Relaxed structures from a DFT study of a vacancy on Ga's site in Ga2O3 (R-3c)

They can include metastable forms, forms that only their symmetry keeps from distorting, and reference structures, such as a clean host or a free molecule. Many lattices were held, and may come from another functional.

A supercell with the defect (31 Ga and 48 O atoms, charge -3), relaxed in r2SCAN:
79
Lattice="-4.9964 -8.6539 0 -9.9927 0 0 -4.9964 -2.8846 -8.9768" pbc="T T T"
Ga -14.985 -8.649 -8.671
Ga -9.977 -8.69 -8.631
Ga -12.527 -4.313 -8.631
Ga -7.461 -4.293 -8.631
O -14.049 -10.074 -7.859
O -8.909 -10.016 -7.914
O -16.687 -8.747 -7.86
O -14.22 -7.125 -7.858
O -14.209 -4.575 -7.913
O -6.849 -2.703 -7.913
O -11.72 -8.761 -7.843
O -9.221 -7.069 -7.836
O -11.504 -5.779 -7.838
O -6.527 -5.767 -7.843
O -9.241 -4.445 -7.836
O -11.719 -2.765 -7.843
Ga -12.521 -7.224 -7.011
Ga -7.459 -7.229 -7.011
Ga -9.987 -2.844 -7.011
Ga -17.644 -10.181 -6.47
Ga -12.332 -10.187 -6.47
Ga -14.981 -5.584 -6.471
Ga -9.989 -5.766 -6.438
O -15.783 -10.227 -5.609
O -13.224 -8.556 -5.609
O -8.24 -8.523 -5.6
O -15.95 -7.173 -5.608
O -10.972 -7.193 -5.588
O -13.249 -5.906 -5.6
O -8.261 -5.905 -5.589
O -10.735 -4.204 -5.589
O -8.479 -2.874 -5.598
O -10.766 -10.134 -5.487
O -5.82 -4.259 -5.486
O -13.381 -2.911 -5.485
Ga -14.986 -8.652 -4.831
Ga -9.981 -8.63 -4.751
Ga -12.473 -4.343 -4.752
Ga -7.514 -4.327 -4.751
Ga -4.994 -2.882 -4.407
Ga -12.501 -7.224 -4.197
Ga -7.471 -7.213 -4.198
Ga -9.995 -2.861 -4.198
O -6.503 -8.655 -3.368
O -14.233 -7.338 -3.367
O -9.228 -7.323 -3.369
O -11.72 -5.644 -3.369
O -9.019 -4.328 -3.371
O -9.231 -1.301 -3.367
O -11.524 -8.62 -3.304
O -6.751 -5.667 -3.302
O -4.007 -4.312 -3.349
O -11.691 -3.008 -3.303
O -6.723 -3.018 -3.348
O -4.247 -1.31 -3.348
Ga -9.989 -5.766 -2.521
Ga -4.976 -5.749 -2.531
Ga -7.485 -1.461 -2.532
Ga -2.517 -1.433 -2.532
Ga -14.985 -8.651 -1.925
Ga -10.011 -8.667 -1.944
Ga -12.489 -4.296 -1.944
Ga -7.465 -4.335 -1.944
O -8.275 -8.778 -1.164
O -13.452 -5.745 -1.163
O -8.24 -2.78 -1.165
O -13.239 -8.793 -1.128
O -10.764 -7.079 -1.125
O -5.745 -7.07 -1.128
O -8.467 -5.781 -1.123
O -5.74 -4.459 -1.091
O -10.736 -4.442 -1.125
O -3.255 -2.744 -1.091
O -10.983 -1.438 -1.127
O -5.983 -1.445 -1.09
Ga -12.513 -7.189 -0.271
Ga -7.495 -7.241 -0.271
Ga -9.958 -2.869 -0.271
Ga -4.992 -2.882 -0.273

A supercell with the defect (63 Ga and 96 O atoms, charge -3), relaxed in r2SCAN:
159
Lattice="9.9927 -5.7693 -4.4884 0 11.5386 -4.4884 9.9927 5.7693 4.4884" pbc="T T T"
Ga 9.992 3.077 -6.468
Ga 7.661 7.116 -6.468
Ga 12.325 7.115 -6.468
O 9.013 1.472 -5.615
O 11.734 2.747 -5.613
O 6.505 5.772 -5.612
O 14.204 7.07 -5.615
O 6.76 8.766 -5.615
O 11.739 8.788 -5.613
O 9.166 4.393 -5.474
O 11.598 5.742 -5.474
O 9.213 7.173 -5.474
Ga 9.982 0.012 -4.807
Ga 7.468 4.321 -4.758
Ga 12.51 4.307 -4.759
Ga 14.984 8.639 -4.807
Ga 5.012 8.657 -4.807
Ga 10 8.68 -4.758
Ga 9.993 5.769 -4.404
Ga 7.504 1.44 -4.195
Ga 12.482 1.437 -4.211
Ga 4.996 5.78 -4.211
Ga 14.986 5.779 -4.195
Ga 7.488 10.089 -4.195
Ga 12.5 10.091 -4.212
Ga 10 -2.926 -4.147
Ga 2.458 10.11 -4.146
Ga 17.519 10.124 -4.146
O 11.084 -4.239 -3.431
O 8.258 -2.997 -3.363
O 5.754 -1.302 -3.368
O 10.749 -1.295 -3.375
O 8.469 -0.008 -3.365
O 13.468 -0.006 -3.378
O 5.754 1.313 -3.364
O 10.745 1.32 -3.369
O 13.253 3 -3.369
O 5.964 4.33 -3.368
O 15.971 4.327 -3.364
O 3.253 5.647 -3.378
O 18.236 5.634 -3.368
O 5.764 7.343 -3.369
O 15.758 7.338 -3.364
O 3.497 8.646 -3.375
O 13.47 8.645 -3.369
O 18.452 8.65 -3.363
O 0.779 9.829 -3.431
O 5.751 9.978 -3.364
O 10.761 9.978 -3.368
O 15.732 9.957 -3.375
O 3.269 11.655 -3.363
O 8.253 11.669 -3.364
O 13.257 11.667 -3.378
O 18.115 11.719 -3.431
O 5.988 12.975 -3.368
O 8.218 2.98 -3.298
O 10.983 4.332 -3.336
O 8.252 5.63 -3.336
O 13.296 5.627 -3.298
O 10.743 7.346 -3.337
O 8.464 8.701 -3.298
Ga 12.492 -1.484 -2.556
Ga 9.989 2.907 -2.559
Ga 2.462 7.231 -2.556
Ga 7.516 7.204 -2.559
Ga 12.473 7.198 -2.559
Ga 15.024 11.56 -2.556
Ga 7.49 -1.468 -2.523
Ga 4.995 2.884 -2.539
Ga 14.989 2.884 -2.539
Ga 17.512 7.221 -2.523
Ga 9.993 11.54 -2.539
Ga 4.976 11.555 -2.523
Ga 9.997 0.003 -1.967
Ga 14.974 -0.002 -1.969
Ga 2.504 4.34 -1.969
Ga 4.997 8.649 -1.967
Ga 14.984 8.656 -1.967
Ga 12.5 12.97 -1.969
Ga 4.988 0.001 -1.948
Ga 7.508 4.339 -1.949
Ga 12.473 4.333 -1.949
Ga 17.49 4.319 -1.948
Ga 9.996 8.637 -1.949
Ga 7.499 12.988 -1.948
O 16.699 -0.131 -1.177
O 14.215 1.572 -1.153
O 1.529 2.911 -1.177
O 4.246 4.211 -1.153
O 11.516 11.525 -1.153
O 11.749 14.528 -1.177
O 4.021 -1.444 -1.128
O 9.014 -1.413 -1.106
O 14.007 -1.441 -1.124
O 6.73 -0.124 -1.12
O 11.737 -0.128 -1.132
O 4.232 1.574 -1.129
O 9.239 1.57 -1.118
O 6.51 2.889 -1.115
O 11.508 2.882 -1.119
O 16.505 2.878 -1.129
O 9.235 4.197 -1.099
O 14.228 4.193 -1.115
O 19.225 4.205 -1.128
O 1.741 5.897 -1.124
O 6.734 5.901 -1.119
O 11.733 5.901 -1.1
O 16.728 5.891 -1.121
O 4.012 7.207 -1.133
O 9.009 7.211 -1.099
O 14.006 7.217 -1.118
O 6.732 8.522 -1.117
O 11.735 8.526 -1.119
O 16.702 8.513 -1.106
O 4.261 10.208 -1.106
O 9.239 10.226 -1.115
O 14.228 10.229 -1.133
O 6.519 11.542 -1.12
O 9.24 12.856 -1.129
O 14.229 12.852 -1.124
O 6.731 14.547 -1.128
Ga 7.501 1.441 -0.296
Ga 12.49 1.44 -0.306
Ga 17.468 1.411 -0.273
Ga 2.48 1.475 -0.274
Ga 4.994 5.771 -0.305
Ga 9.992 5.77 -0.269
Ga 14.987 5.776 -0.296
Ga 7.49 10.091 -0.296
Ga 12.494 10.097 -0.306
Ga 10.03 14.423 -0.273
Ga 5.016 2.888 0.291
Ga 9.993 2.887 0.293
Ga 14.977 2.9 0.291
Ga 7.496 7.211 0.293
Ga 12.489 7.211 0.293
Ga 9.986 11.521 0.291
O 10.97 1.432 1.103
O 15.909 1.483 1.104
O 3.323 2.789 1.104
O 8.249 2.758 1.119
O 13.237 2.76 1.101
O 5.764 4.464 1.101
O 10.745 4.455 1.127
O 8.477 5.775 1.127
O 13.472 5.765 1.119
O 5.748 7.092 1.103
O 10.755 7.079 1.127
O 8.256 8.785 1.119
O 13.261 8.784 1.103
O 10.977 10.084 1.101
O 10.747 13.036 1.104
Ga 7.493 4.337 1.971
Ga 12.483 4.321 1.97
Ga 10.002 8.65 1.97
Ga 9.992 5.77 2.596
O 8.997 4.315 3.354
O 11.75 5.635 3.354
O 9.23 7.359 3.354

A supercell with the defect (31 Ga and 48 O atoms, charge -3), relaxed in HSE06:
79
Lattice="-4.9859 -8.6358 0 -9.9717 0 0 -4.9859 -2.8786 -8.9693" pbc="T T T"
Ga -14.958 -8.635 -8.671
Ga -9.961 -8.673 -8.631
Ga -12.503 -4.307 -8.631
Ga -7.45 -4.288 -8.63
O -14.03 -10.056 -7.866
O -8.886 -9.988 -7.923
O -16.653 -8.726 -7.867
O -14.191 -7.119 -7.866
O -14.178 -4.581 -7.922
O -6.851 -2.698 -7.922
O -11.696 -8.744 -7.844
O -9.203 -7.058 -7.84
O -11.486 -5.771 -7.841
O -6.519 -5.755 -7.844
O -9.226 -4.436 -7.84
O -11.7 -2.766 -7.844
Ga -12.501 -7.214 -7.02
Ga -7.445 -7.218 -7.02
Ga -9.969 -2.838 -7.02
Ga -17.618 -10.168 -6.475
Ga -12.303 -10.172 -6.475
Ga -14.954 -5.568 -6.476
Ga -9.972 -5.757 -6.439
O -15.753 -10.208 -5.615
O -13.202 -8.542 -5.615
O -8.228 -8.511 -5.607
O -15.92 -7.162 -5.614
O -10.95 -7.181 -5.593
O -13.227 -5.894 -5.607
O -8.249 -5.894 -5.595
O -10.718 -4.201 -5.595
O -8.461 -2.87 -5.606
O -10.748 -10.112 -5.488
O -5.814 -4.255 -5.487
O -13.355 -2.908 -5.487
Ga -14.959 -8.636 -4.846
Ga -9.962 -8.613 -4.761
Ga -12.45 -4.339 -4.761
Ga -7.505 -4.321 -4.761
Ga -4.987 -2.879 -4.415
Ga -12.479 -7.213 -4.202
Ga -7.457 -7.2 -4.202
Ga -9.98 -2.857 -4.202
O -6.496 -8.639 -3.376
O -14.205 -7.324 -3.375
O -9.211 -7.308 -3.38
O -11.697 -5.637 -3.38
O -9.007 -4.323 -3.381
O -4.003 -4.307 -3.356
O -6.714 -3.013 -3.355
O -9.215 -1.304 -3.375
O -4.241 -1.31 -3.355
O -11.507 -8.606 -3.31
O -6.737 -5.66 -3.309
O -11.671 -3.001 -3.309
Ga -9.972 -5.757 -2.535
Ga -4.967 -5.74 -2.545
Ga -7.475 -1.464 -2.545
Ga -2.517 -1.43 -2.545
Ga -12.468 -4.288 -1.95
Ga -7.451 -4.331 -1.95
Ga -9.997 -8.654 -1.95
Ga -14.958 -8.636 -1.931
O -8.266 -8.76 -1.177
O -13.425 -5.733 -1.176
O -8.227 -2.782 -1.179
O -13.218 -8.777 -1.136
O -10.748 -7.069 -1.136
O -5.736 -7.061 -1.137
O -8.45 -5.774 -1.135
O -5.732 -4.451 -1.099
O -10.718 -4.432 -1.137
O -3.253 -2.742 -1.099
O -10.963 -1.437 -1.136
O -5.973 -1.446 -1.098
Ga -12.492 -7.174 -0.288
Ga -7.485 -7.231 -0.288
Ga -9.938 -2.866 -0.288
Ga -4.986 -2.879 -0.287

A supercell with the defect (31 Ga and 48 O atoms, charge -3), relaxed in PBEsol:
79
Lattice="-5.0039 -8.667 0 -10.0078 0 0 -5.0039 -2.889 -8.9679" pbc="T T T"
Ga -15.012 -8.666 -8.663
Ga -9.993 -8.707 -8.625
Ga -12.553 -4.324 -8.624
Ga -7.476 -4.298 -8.624
O -14.071 -10.092 -7.86
O -8.926 -10.043 -7.921
O -16.717 -8.765 -7.86
O -14.248 -7.136 -7.858
O -14.242 -4.582 -7.919
O -6.857 -2.704 -7.919
O -11.74 -8.778 -7.845
O -9.24 -7.081 -7.839
O -11.524 -5.791 -7.841
O -6.54 -5.777 -7.847
O -9.259 -4.455 -7.839
O -11.743 -2.772 -7.845
Ga -12.544 -7.239 -7.022
Ga -7.475 -7.242 -7.022
Ga -10.006 -2.851 -7.022
Ga -17.677 -10.201 -6.471
Ga -12.353 -10.206 -6.47
Ga -15.007 -5.594 -6.472
Ga -10.008 -5.778 -6.435
O -15.811 -10.249 -5.614
O -13.246 -8.572 -5.614
O -8.258 -8.539 -5.606
O -15.98 -7.186 -5.613
O -10.995 -7.206 -5.592
O -13.272 -5.918 -5.606
O -8.277 -5.921 -5.595
O -10.754 -4.212 -5.594
O -8.495 -2.881 -5.604
O -10.779 -10.154 -5.498
O -5.835 -4.263 -5.496
O -13.41 -2.923 -5.496
Ga -15.013 -8.668 -4.849
Ga -10.002 -8.645 -4.764
Ga -12.495 -4.351 -4.764
Ga -7.53 -4.34 -4.764
Ga -5.005 -2.89 -4.413
Ga -12.526 -7.237 -4.196
Ga -7.486 -7.228 -4.196
Ga -10.013 -2.867 -4.196
O -6.515 -8.672 -3.377
O -14.26 -7.354 -3.375
O -9.246 -7.338 -3.376
O -11.743 -5.653 -3.376
O -9.035 -4.338 -3.378
O -4.016 -4.32 -3.358
O -6.736 -3.026 -3.357
O -9.25 -1.303 -3.375
O -4.26 -1.314 -3.357
O -11.544 -8.636 -3.311
O -6.767 -5.677 -3.309
O -11.714 -3.016 -3.31
Ga -10.008 -5.778 -2.536
Ga -4.987 -5.76 -2.549
Ga -7.499 -1.468 -2.549
Ga -2.527 -1.438 -2.549
Ga -15.012 -8.667 -1.927
Ga -10.031 -8.684 -1.944
Ga -12.512 -4.305 -1.945
Ga -7.48 -4.346 -1.944
O -8.291 -8.797 -1.174
O -13.479 -5.755 -1.173
O -8.255 -2.787 -1.176
O -13.262 -8.813 -1.139
O -10.785 -7.092 -1.133
O -5.756 -7.082 -1.14
O -8.485 -5.794 -1.131
O -10.754 -4.453 -1.133
O -5.751 -4.471 -1.101
O -3.263 -2.749 -1.1
O -5.999 -1.451 -1.098
O -11.007 -1.442 -1.137
Ga -7.509 -7.256 -0.29
Ga -12.538 -7.203 -0.29
Ga -9.977 -2.875 -0.29
Ga -5.004 -2.889 -0.292
